Orthorhombic Er2V4Al3C3 from first principles

The starting structure is that of Sc2Mo4Al3C3 (Cmcm), with Sc replaced by Er, and Mo replaced by V.

Method
VASP relaxed the atoms and the lattice in PBE, with PBE PAW potentials (C, Al, V_pv, Er_3), a 520 eV cutoff, Gaussian smearing of 0.1 eV and 6×6×2 k-points along the computed cell's own vectors. The spins are collinear and spin–orbit coupling is left out, so no moment has an orbital part. An atom's moment is the part within a sphere round it, so the atoms' moments needn't add up to the cell's.

Computing times, on virtual CPUs of a shared server
Method | k-points | Work | Runs | Total CPU time
PBE (VASP) | 6×6×2 | 1 cell of 24 atoms, relaxed | 4 | 4.6 h
A total includes any relaxation, mostly from another method's geometry, and further runs for band edges, spin states, other properties or references, whose cells and meshes can differ.

The 4f electrons of Er are frozen in the core, as in Er³⁺, so no computed moment includes theirs. By Hund's rules the free ion has 9 μB, from spin and orbit together, and a crystal's field can lower that. The PBE formation energy is against the pure elements, each relaxed by the same method, and has no fitted corrections. In a test on known compounds, such values lay typically 0.05 eV per atom from measured enthalpies, and over 0.18 in one case of ten. It doesn't show whether the crystal is stable against other compounds.

Results
Net spin moment of the 24-atom cell, without the 4f electrons of Er: PBE gives 0.00 μB
Formation energy: PBE gives −0.538 eV/atom
Volume: PBE gives 14.20 Å³ per atom

In PBE the state given has no atom with a moment of 0.1 μB or more, and no gap or one of under 0.1 eV. Its spins started with sizes of 2.5 μB on V. The crystal was first relaxed from a start with parallel spins, and two other patterns of signs were then tried at that geometry. Both ended with much the same moments as the first. An order that wasn't tried may lie lower. The relaxation kept the symmetry of the atoms and their starting spins. Any distortions of under 0.02 Å were then averaged out.

Structure
The crystal is orthorhombic (Cmcm). Its 24-atom cell in JSON:
{"lattice_angstrom": [[4.6863, -2.7092, 0.0], [4.6863, 2.7092, 0.0], [0.0, 0.0, 13.4197]], "species": ["C", "C", "C", "C", "C", "C", "Al", "Al", "Al", "Al", "Al", "Al", "V", "V", "V", "V", "V", "V", "V", "V", "Er", "Er", "Er", "Er"], "fractional": [[0.8233, 0.8233, 0.0], [0.1767, 0.1767, 0.5], [0.1767, 0.1767, 0.0], [0.8233, 0.8233, 0.5], [0.5, 0.5, 0.0], [0.5, 0.5, 0.5], [0.3299, 0.6701, 0.25], [0.6701, 0.3299, 0.75], [0.339, 0.168, 0.25], [0.168, 0.339, 0.75], [0.832, 0.661, 0.25], [0.661, 0.832, 0.75], [0.8325, 0.4874, 0.5724], [0.4874, 0.8325, 0.4276], [0.5126, 0.1675, 0.9276], [0.1675, 0.5126, 0.0724], [0.1675, 0.5126, 0.4276], [0.5126, 0.1675, 0.5724], [0.4874, 0.8325, 0.0724], [0.8325, 0.4874, 0.9276], [0.8413, 0.1587, 0.1161], [0.1587, 0.8413, 0.8839], [0.8413, 0.1587, 0.3839], [0.1587, 0.8413, 0.6161]]}

Spin moments in μB, without the 4f electrons of Er, in the same order of atoms:
PBE: 0.00 0.00 0.00 0.00 0.00 0.00 0.00 0.00 0.00 0.00 0.00 0.00 0.00 0.00 0.00 0.00 0.00 0.00 0.00 0.00 0.00 0.00 0.00 0.00